Relaxed structures: MoCo2Al

In MoCo2Al, every Mo atom was replaced by Nb, Ta or Ir. Each began in the structure of MoCo2Al, and the atoms and the lattice relaxed within its symmetry.

NbCo2Al (P4/mmm), held on the lattice of MoCo2Al, relaxed in PBE (VASP):
{"group": "P4/mmm", "cell": {"a": 2.719, "c": 6.623}, "sites": [["Al", "1a", 0, 0, 0], ["Co", "2h", 0.5, 0.5, 0.2254], ["Nb", "1b", 0, 0, 0.5]]}
